Computed properties of Co2Cr3FeO8 (R-3m)

Co2Cr3FeO8 was modelled from CoFe2O4 (Fd-3m) by replacing 75% of the Fe by Cr in an ordered pattern.

Structure relaxed by PBE in the program VASP. Relaxed separately: the machine-learned potential SevenNet-0.

Computing times, on virtual CPUs of a shared server
Method | k-points | One run
PBE (VASP) | 7×7×7 | 3.4 min on 16 CPUs
SevenNet-0 | n/a | under 1 s on 1 CPU
One run is the wall time to compute the 14-atom cell from scratch, at fixed geometry with those k-points, plus any analysis of its bands, orbitals and charges, which differs between methods.

PBE often misses the gap of magnetic compounds like this one. Bulk Co2Cr3FeO8 was computed with parallel spins. At its relaxed geometry under PBE, one antiparallel start ends about 65 meV per magnetic atom lower, so the moment, gap and stability given are not the ground state's.

The crystal is trigonal (R-3m). Its primitive cell in extended XYZ format, in Å:
14
Lattice="0 4.1926 4.1926 4.139 0.0536 4.139 4.1926 4.1926 0" pbc="T T T"
O 5.338 5.341 3.044
O 5.288 3.097 5.288
O 3.044 5.341 5.338
O 3.044 3.047 3.044
O 5.076 5.208 7.37
O 5.126 7.451 5.126
O 7.37 5.208 5.076
O 7.37 7.502 7.37
Cr 3.138 3.151 1.041
Cr 1.041 3.151 3.138
Cr 1.041 1.055 1.041
Fe 3.111 1.082 3.111
Co 6.26 6.317 6.26
Co 4.154 4.231 4.154

At 0 K, SevenNet-0 finds no imaginary vibration at the zone centre. Its PBE energy of mixing from CoFe2O4 and CoCr2O4 in the Fd-3m structure is +6 meV/atom.

Property | Method and value
Formation energy (eV/atom) | PBE gives −1.487
Spin moment per atom (μB) | PBE gives 1.14
Volume per atom (Å³) | PBE gives 10.33, SevenNet-0 gives 10.96
Bulk modulus (GPa) | SevenNet-0 gives 161

It has no band gap in PBE, and the states at the Fermi level are mainly Fe d, Cr d and Co d.

The measured lattice constant a is 8.348 Å (Gingasu et al., 2015; on samples of about this composition whose sites are disordered), while PBE gives 8.332 Å for the parent's cell size.